Crystal record: Ni2GeSi (Pmc21)

The starting structure is that of NiGe (Pnma), with 1/2 of the Ge replaced by Si in one ordered arrangement.

The DFT code relaxed the cell in PBEsol, with the DFT code's soft PAW datasets, plane waves to 420 eV, Gaussian smearing of 0.1 eV. A copy was also relaxed with the machine-learned potential SevenNet-l3i5 and r2SCAN.

Computing times, on virtual CPUs of a shared Intel Xeon (Granite Rapids) server
Method | k-points | One run
PBEsol | 12×7×8 | 2.9 min on 2 CPUs
r2SCAN | 12×7×8 | 2.7 min on 2 CPUs
SevenNet-l3i5 | n/a | under 1 s on 1 CPU
One run is the wall time to compute the 8-atom cell from scratch, at fixed geometry with those k-points, plus any analysis of its bands, orbitals and charges, which differs between methods.

The density of states is a broadened average over interpolated bands, and can be 20% or more from the value at the Fermi level itself. The properties listed below are for a state with no moment on Ni.

{"space_group": "Pmc21 (No. 26)", "abc_angstrom": [3.424, 5.623, 5.176], "angles": [90, 90, 90], "sites": [["Si", "2a", 0, 0.3409, 0.1864], ["Ni", "2b", 0.5, 0.441, 0.4898], ["Ni", "2a", 0, 0.0654, 0.5057], ["Ge", "2b", 0.5, 0.1616, 0.8181]]}

Property | Method and value
Formation energy (eV/atom) | PBEsol gives −0.464, SevenNet-l3i5 gives −0.405, r2SCAN gives −0.350
Volume per atom (Å³) | PBEsol gives 12.46, SevenNet-l3i5 gives 12.81, r2SCAN gives 12.60
Bulk modulus (GPa) | SevenNet-l3i5 gives 164
Density of states at E_F (states/eV per atom) | PBEsol gives 0.28, r2SCAN gives 0.28

It has no band gap in PBEsol.

At 0 K, SevenNet-l3i5 finds no imaginary vibration in a supercell of 32 atoms.